Crystal record: Sr4As3 (I-43d)

This crystal was built from Sr4Bi3 (I-43d) by replacing Bi by As.

GPAW relaxed the cell in PBE, with GPAW's PBE PAW data sets, plane waves to 550 eV, Gaussian smearing of 0.1 eV. A copy was also relaxed with the machine-learned potential PET-OMat-S.

Computing times, on virtual CPUs of a shared server
Method | k-points | One run
PBE (GPAW) | 4×4×4 | 3 min on 2 CPUs
PET-OMat-S | n/a | under 1 s on 1 CPU
One run is the wall time to compute the 14-atom cell from scratch, at fixed geometry with those k-points, plus any analysis of its bands, orbitals and charges, which differs between methods.

The density of states is a broadened average over interpolated bands, and can be 20% or more from the value at the Fermi level itself. The orbitals' densities at the program's own Fermi level add up to more than the PBE density of states. Two such values in three are over 10% too low, and some by half.

{"space_group": "I-43d (No. 220)", "abc_angstrom": [9.518, 9.518, 9.518], "angles": [90, 90, 90], "sites": [["Sr", "16c", 0.0688, 0.0688, 0.0688], ["As", "12a", 0, 0.25, 0.375]]}

Property | PBE | PET-OMat-S
Formation energy (eV/atom) | −1.084 | −1.084
Volume per atom (Å³) | 30.80 | 30.79
Bulk modulus (GPa) | n/a | 34
Density of states within 0.4 eV of E_F (states/eV per atom) | 0.60 | n/a
Highest phonon at Γ (cm⁻¹) | n/a | 144

It has no band gap in PBE, and the states at the Fermi level are mainly As p.

At 0 K, local-orbital PBE in the program CP2K finds no imaginary vibration at the zone centre.